Crystal record: KYVO4 (Pbcm)

The starting structure is that of NaYTiO4 (Pbcm), with Ti replaced by V, and Na replaced by K.

VASP relaxed the atoms and the lattice in PBE+U, with PBE PAW potentials (O, K_sv, V_pv, Y_sv), a 520 eV cutoff, Gaussian smearing of 0.05 eV, U = 3.25 eV on V d and 2×4×4 k-points along the computed cell's own vectors. r2SCAN was run once at that geometry, with no U, from the same starting spins. The spins are collinear and spin–orbit coupling is left out, so no moment has an orbital part. An atom's moment is the part within a sphere round it, so the atoms' moments needn't add up to the cell's. In a test, such moments on V to Ni lay typically 0.2 to 0.4 μB from measured ordered moments. In a test, a search of spin orders like the one below ended with antiparallel spins for three in four known antiferromagnets, and with parallel ones for seven in eight ferromagnets.

Computing times, on virtual CPUs of a shared server
Method | k-points | Work | Runs | Total CPU time
PBE+U (VASP) | 2×4×4 | 1 cell of 28 atoms, relaxed | 6 | 5.7 h
r2SCAN (VASP) | 2×4×4 | 1 cell of 28 atoms, fixed geometry | 1 | 87 min
A total includes any relaxation, mostly from another method's geometry, and further runs for band edges, spin states, other properties or references, whose cells and meshes can differ.

A machine-learned potential finds that the relaxed structure, once disturbed, distorts and gains about 7 meV per atom or more. The PBE+U formation energy is against the pure elements, each relaxed by the same method but with no U on V. It includes the fitted corrections of Wang et al. (2021) that the Materials Project uses: −0.687 eV for each O and −1.700 eV for each V. In a test on known compounds, such values lay typically 0.05 eV per atom from measured enthalpies, and over 0.18 in one case of ten. It doesn't show whether the crystal is stable against other compounds.

Property | Method and value
Net spin moment of the 28-atom cell | PBE+U gives 0.00 μB, r2SCAN gives 0.00 μB
Formation energy | PBE+U gives −2.974 eV/atom
Volume | PBE+U gives 13.70 Å³ per atom

In PBE+U the state given has antiparallel spins that cancel, and a gap at the computed k-points. Its spins started with sizes of 3 μB on V. The crystal was first relaxed from a start with parallel spins, and two other patterns of signs were then tried at that geometry. The lower lay 38 meV per atom of V below the first state, so it was relaxed in its turn and is the one given. The first had parallel spins, with a net moment of 4.00 μB for this cell. An order that wasn't tried may lie lower. The relaxation kept the symmetry of the atoms and their starting spins. Any distortions of under 0.02 Å were then averaged out.

The crystal is orthorhombic (Pbcm). Its 28-atom cell in JSON:
{"lattice_angstrom": [[12.5741, 0.0, 0.0], [0.0, 5.5678, 0.0], [0.0, 0.0, 5.4811]], "species": ["O", "O", "O", "O", "O", "O", "O", "O", "O", "O", "O", "O", "O", "O", "O", "O", "K", "K", "K", "K", "V", "V", "V", "V", "Y", "Y", "Y", "Y"], "fractional": [[0.6236, 0.5366, 0.25], [0.3764, 0.4634, 0.75], [0.3764, 0.0366, 0.25], [0.6236, 0.9634, 0.75], [0.9363, 0.4298, 0.25], [0.0637, 0.5702, 0.75], [0.0637, 0.9298, 0.25], [0.9363, 0.0702, 0.75], [0.2272, 0.75, 0.5], [0.7728, 0.25, 0.0], [0.7728, 0.25, 0.5], [0.2272, 0.75, 0.0], [0.8047, 0.75, 0.0], [0.1953, 0.25, 0.5], [0.1953, 0.25, 0.0], [0.8047, 0.75, 0.5], [0.3984, 0.9789, 0.75], [0.6016, 0.4789, 0.75], [0.6016, 0.0211, 0.25], [0.3984, 0.5211, 0.25], [0.2386, 0.0074, 0.25], [0.2386, 0.4926, 0.75], [0.7614, 0.5074, 0.25], [0.7614, 0.9926, 0.75], [0.1041, 0.9716, 0.75], [0.8959, 0.4716, 0.75], [0.1041, 0.5284, 0.25], [0.8959, 0.0284, 0.25]]}

Spin moments in μB, in the same order of atoms:
PBE+U: −0.07 0.07 −0.07 0.07 −0.01 0.01 −0.01 0.01 0.00 0.00 0.00 0.00 0.00 0.00 0.00 0.00 0.00 0.00 0.00 0.00 1.00 −1.00 1.00 −1.00 0.00 0.00 0.00 0.00
r2SCAN: −0.08 0.08 −0.08 0.08 −0.01 0.01 −0.01 0.01 0.00 0.00 0.00 0.00 0.00 0.00 0.00 0.00 0.00 0.00 0.00 0.00 0.95 −0.95 0.95 −0.95 0.00 0.00 0.00 0.00